Relaxed structures: Zr3NbN4

Films of Zr3NbN4 with (11-20) faces were cut to different thicknesses. Each has the bulk's composition, and bare surfaces. Indices refer to the conventional cell of the ordered crystal (R-3m). On the cubic axes of the simpler crystal in which Zr and Nb aren't told apart, (11-20) is of the type {110}. The in-plane lattice was held at the bulk's, and all atoms relaxed.

Zr3NbN4 (R-3m), relaxed in r2SCAN:
{"group": "R-3m", "cell": {"a": 3.212, "c": 31.433}, "sites": [["N", "6c", 0, 0, 0.1266], ["N", "6c", 0, 0, 0.3763], ["Nb", "3b", 0, 0, 0.5], ["Zr", "3a", 0, 0, 0], ["Zr", "6c", 0, 0, 0.2482]]}

Zr3NbN4 (R-3m), relaxed in PBEsol:
{"group": "R-3m", "cell": {"a": 3.187, "c": 31.222}, "sites": [["N", "6c", 0, 0, 0.1269], ["N", "6c", 0, 0, 0.3762], ["Nb", "3b", 0, 0, 0.5], ["Zr", "3a", 0, 0, 0], ["Zr", "6c", 0, 0, 0.2483]]}

Zr3NbN4 (R-3m), relaxed in r2SCAN+rVV10:
{"group": "R-3m", "cell": {"a": 3.206, "c": 31.368}, "sites": [["N", "6c", 0, 0, 0.1266], ["N", "6c", 0, 0, 0.3763], ["Nb", "3b", 0, 0, 0.5], ["Zr", "3a", 0, 0, 0], ["Zr", "6c", 0, 0, 0.2482]]}

The (11-20) surface of Zr3NbN4 (R-3m), 4.8 Å film, relaxed in r2SCAN:
24
Lattice="10.6393 -0.0024 0 -0.9685 5.4785 0 0 0 16.1869" pbc="T T F"
N 9.176 0.661 6.554
Zr 2.435 1.424 6.552
N 6.222 2.006 6.591
Zr -0.484 2.739 6.563
N 3.448 3.47 6.591
Zr 7.236 4.052 6.552
N 0.495 4.815 6.554
Nb 5.32 -0.001 6.796
Zr 0 0 8.093
N 3.792 0.769 8.093
Zr 7.743 1.317 8.093
N 0.974 2.072 8.093
Nb 4.835 2.738 8.093
N 8.697 3.404 8.093
Zr 1.927 4.159 8.093
N 5.879 4.707 8.093
Nb 5.32 -0.001 9.391
N 9.176 0.661 9.633
Zr 2.435 1.424 9.635
N 6.222 2.006 9.596
Zr -0.484 2.739 9.624
N 3.448 3.47 9.596
Zr 7.236 4.052 9.635
N 0.495 4.815 9.633

The (11-20) surface of Zr3NbN4 (R-3m), 4.8 Å film, relaxed in PBEsol:
24
Lattice="10.5683 -0.0002 0 -0.9609 5.4356 0 0 0 16.1869" pbc="T T F"
N 9.108 0.653 6.544
N 0.499 4.782 6.544
Zr 2.419 1.401 6.581
N 6.173 1.978 6.583
Zr -0.48 2.718 6.59
N 3.434 3.457 6.583
Zr 7.189 4.034 6.581
Nb 5.284 0 6.787
Zr 0 0 8.093
N 3.797 0.746 8.093
Zr 7.693 1.315 8.093
N 0.966 2.056 8.093
Nb 4.804 2.718 8.093
N 8.642 3.379 8.093
Zr 1.915 4.12 8.093
N 5.81 4.689 8.093
Nb 5.284 0 9.4
N 9.108 0.653 9.643
Zr 2.419 1.401 9.606
N 6.173 1.978 9.604
Zr -0.48 2.718 9.597
N 3.434 3.457 9.604
Zr 7.189 4.034 9.606
N 0.499 4.782 9.643

The (11-20) surface of Zr3NbN4 (R-3m), 4.8 Å film, relaxed in r2SCAN+rVV10:
24
Lattice="10.62 -0.0021 0 -0.9666 5.4677 0 0 0 16.1869" pbc="T T F"
N 9.161 0.663 6.554
Zr 2.434 1.423 6.55
N 6.212 2.003 6.589
Zr -0.483 2.734 6.559
N 3.442 3.462 6.589
Zr 7.22 4.043 6.55
N 0.492 4.802 6.554
Nb 5.31 -0.001 6.794
Zr 0 0 8.093
N 3.787 0.766 8.093
Zr 7.73 1.314 8.093
N 0.973 2.068 8.093
Nb 4.827 2.733 8.093
N 8.681 3.398 8.093
Zr 1.924 4.151 8.093
N 5.867 4.7 8.093
Nb 5.31 -0.001 9.393
N 9.161 0.663 9.633
Zr 2.434 1.423 9.637
N 6.212 2.003 9.598
Zr -0.483 2.734 9.627
N 3.442 3.462 9.598
Zr 7.22 4.043 9.637
N 0.492 4.802 9.633

The (11-20) surface of Zr3NbN4 (R-3m), 6.4 Å film, relaxed in r2SCAN:
32
Lattice="10.6393 -0.0024 0 -0.9685 5.4785 0 0 0 17.7803" pbc="T T F"
N 9.179 0.675 6.55
Zr 2.41 1.474 6.54
Zr -0.484 2.739 6.471
Zr 7.261 4.002 6.54
N 0.491 4.801 6.55
N 6.216 2.019 6.636
N 3.455 3.457 6.636
Nb 5.32 -0.001 6.897
Zr 0 0 8.026
N 3.755 0.784 8.021
Zr 7.743 1.303 8.027
N 0.951 2.092 8.04
N 8.72 3.384 8.04
Zr 1.928 4.173 8.027
N 5.916 4.692 8.021
Nb 4.835 2.738 8.07
Nb 5.32 -0.001 9.71
N 9.204 0.645 9.74
N 0.466 4.832 9.74
Zr 2.412 1.434 9.753
N 6.4 1.953 9.76
Zr -0.484 2.739 9.754
N 3.271 3.523 9.76
Zr 7.258 4.042 9.753
Nb 4.835 2.738 10.884
N 3.939 0.718 11.144
N 5.732 4.758 11.144
Zr 7.745 1.263 11.24
N 0.976 2.062 11.23
N 8.695 3.414 11.23
Zr 1.926 4.213 11.24
Zr 0 0 11.31

The (11-20) surface of Zr3NbN4 (R-3m), 6.4 Å film, relaxed in PBEsol:
32
Lattice="10.5683 -0.0002 0 -0.9609 5.4356 0 0 0 17.7803" pbc="T T F"
N 9.107 0.667 6.549
N 0.501 4.769 6.549
Zr 2.42 1.419 6.589
N 6.165 1.996 6.621
Zr -0.48 2.718 6.556
N 3.442 3.44 6.621
Zr 7.188 4.016 6.589
Nb 5.284 0 6.865
Zr 0 0 8.035
N 3.779 0.757 8.046
Zr 7.686 1.315 8.038
N 0.959 2.064 8.027
N 8.648 3.371 8.027
Zr 1.922 4.12 8.038
N 5.828 4.679 8.046
Nb 4.804 2.718 8.065
Nb 5.284 0 9.716
Zr 2.402 1.402 9.742
N 6.309 1.961 9.734
Zr -0.48 2.718 9.745
N 3.299 3.474 9.734
Zr 7.205 4.033 9.742
N 9.129 0.653 9.753
N 0.479 4.782 9.753
Nb 4.804 2.718 10.915
Zr 0 0 11.224
N 3.923 0.722 11.159
Zr 7.668 1.298 11.192
N 0.981 2.051 11.231
N 8.626 3.385 11.231
Zr 1.939 4.137 11.192
N 5.685 4.714 11.159

The (11-20) surface of Zr3NbN4 (R-3m), 6.4 Å film, relaxed in r2SCAN+rVV10:
32
Lattice="10.62 -0.0021 0 -0.9666 5.4677 0 0 0 17.7803" pbc="T T F"
Zr 2.409 1.468 6.541
Zr -0.483 2.734 6.47
Zr 7.245 3.998 6.541
N 9.162 0.674 6.552
N 6.202 2.014 6.635
N 3.451 3.451 6.635
N 0.492 4.792 6.552
Nb 5.31 -0.001 6.89
Zr 0 0 8.03
N 3.752 0.78 8.025
Zr 7.727 1.303 8.031
N 0.95 2.087 8.04
N 8.704 3.379 8.04
Zr 1.926 4.162 8.031
N 5.901 4.685 8.025
Nb 4.827 2.733 8.079
Nb 5.31 -0.001 9.702
N 9.187 0.645 9.74
Zr 2.409 1.428 9.749
Zr 7.244 4.037 9.749
N 0.466 4.821 9.74
N 6.384 1.951 9.756
Zr -0.483 2.734 9.75
N 3.269 3.514 9.756
Nb 4.827 2.733 10.89
N 3.934 0.717 11.146
N 5.719 4.748 11.146
Zr 7.728 1.264 11.24
N 0.975 2.058 11.228
N 8.679 3.408 11.228
Zr 1.926 4.201 11.24
Zr 0 0 11.31

The (11-20) surface of Zr3NbN4 (R-3m), 8.0 Å film, relaxed in r2SCAN:
40
Lattice="10.6393 -0.0024 0 -0.9685 5.4785 0 0 0 19.3737" pbc="T T F"
N 9.159 0.664 6.54
Zr 2.455 1.402 6.54
Zr -0.484 2.739 6.545
Zr 7.216 4.074 6.54
N 0.512 4.812 6.54
N 6.235 2.029 6.577
N 3.436 3.447 6.577
Nb 5.32 -0.001 6.826
Nb 4.835 2.738 7.914
Zr 0 0 7.952
Zr 7.724 1.326 7.978
N 0.991 2.071 8.028
N 8.679 3.405 8.028
Zr 1.947 4.15 7.978
N 3.84 0.75 8.099
N 5.831 4.726 8.099
Nb 5.32 -0.001 9.687
N 9.176 0.653 9.687
Zr 2.437 1.421 9.687
N 6.237 2.043 9.687
Zr -0.484 2.739 9.687
N 3.434 3.433 9.687
Zr 7.233 4.055 9.687
N 0.495 4.823 9.687
N 3.84 0.75 11.274
N 0.991 2.071 11.346
N 8.679 3.405 11.346
N 5.831 4.726 11.274
Zr 0 0 11.422
Zr 7.724 1.326 11.396
Zr 1.947 4.15 11.396
Nb 4.835 2.738 11.46
Nb 5.32 -0.001 12.548
N 9.159 0.664 12.834
Zr 2.455 1.402 12.834
N 6.235 2.029 12.797
Zr -0.484 2.739 12.829
N 3.436 3.447 12.797
Zr 7.216 4.074 12.834
N 0.512 4.812 12.834

The (11-20) surface of Zr3NbN4 (R-3m), 8.0 Å film, relaxed in PBEsol:
40
Lattice="10.5683 -0.0002 0 -0.9609 5.4356 0 0 0 19.3737" pbc="T T F"
N 9.099 0.663 6.545
N 0.509 4.772 6.545
Zr 2.452 1.384 6.586
N 6.189 2 6.576
Zr -0.48 2.718 6.591
N 3.419 3.436 6.576
Zr 7.155 4.051 6.586
Nb 5.284 0 6.821
Nb 4.804 2.718 7.936
Zr 0 0 7.976
Zr 7.675 1.324 7.998
N 0.986 2.052 8.038
N 8.622 3.384 8.038
Zr 1.932 4.112 7.998
N 3.839 0.732 8.112
N 5.769 4.704 8.112
Nb 5.284 0 9.687
N 9.109 0.653 9.687
Zr 2.425 1.404 9.687
N 6.175 2.026 9.687
Zr -0.48 2.718 9.687
N 3.432 3.409 9.687
Zr 7.182 4.032 9.687
N 0.498 4.782 9.687
N 3.839 0.732 11.262
N 0.986 2.052 11.336
N 8.622 3.384 11.336
N 5.769 4.704 11.262
Zr 0 0 11.397
Zr 7.675 1.324 11.376
Nb 4.804 2.718 11.437
Zr 1.932 4.112 11.376
Nb 5.284 0 12.553
N 9.099 0.663 12.829
Zr 2.452 1.384 12.788
N 6.189 2 12.798
Zr -0.48 2.718 12.782
N 3.419 3.436 12.798
Zr 7.155 4.051 12.788
N 0.509 4.772 12.829

The (11-20) surface of Zr3NbN4 (R-3m), 8.0 Å film, relaxed in r2SCAN+rVV10:
40
Lattice="10.62 -0.0021 0 -0.9666 5.4677 0 0 0 19.3737" pbc="T T F"
N 9.142 0.662 6.544
Zr 2.444 1.403 6.54
Zr -0.483 2.734 6.536
Zr 7.209 4.063 6.54
N 0.511 4.803 6.544
N 6.225 2.024 6.581
N 3.429 3.441 6.581
Nb 5.31 -0.001 6.829
Nb 4.827 2.733 7.92
Zr 0 0 7.959
Zr 7.711 1.322 7.985
N 0.988 2.067 8.034
N 8.665 3.398 8.034
Zr 1.942 4.143 7.985
N 3.833 0.749 8.099
N 5.821 4.717 8.099
Nb 5.31 -0.001 9.687
N 9.16 0.652 9.687
Zr 2.433 1.418 9.687
N 6.222 2.04 9.687
Zr -0.483 2.734 9.687
N 3.432 3.425 9.687
Zr 7.221 4.048 9.687
N 0.494 4.814 9.687
N 3.833 0.749 11.275
N 0.988 2.067 11.34
N 8.665 3.398 11.34
N 5.821 4.717 11.275
Zr 0 0 11.415
Zr 7.711 1.322 11.389
Zr 1.942 4.143 11.389
Nb 4.827 2.733 11.454
Nb 5.31 -0.001 12.545
N 9.142 0.662 12.83
Zr 2.444 1.403 12.834
N 6.225 2.024 12.793
Zr -0.483 2.734 12.838
N 3.429 3.441 12.793
Zr 7.209 4.063 12.834
N 0.511 4.803 12.83
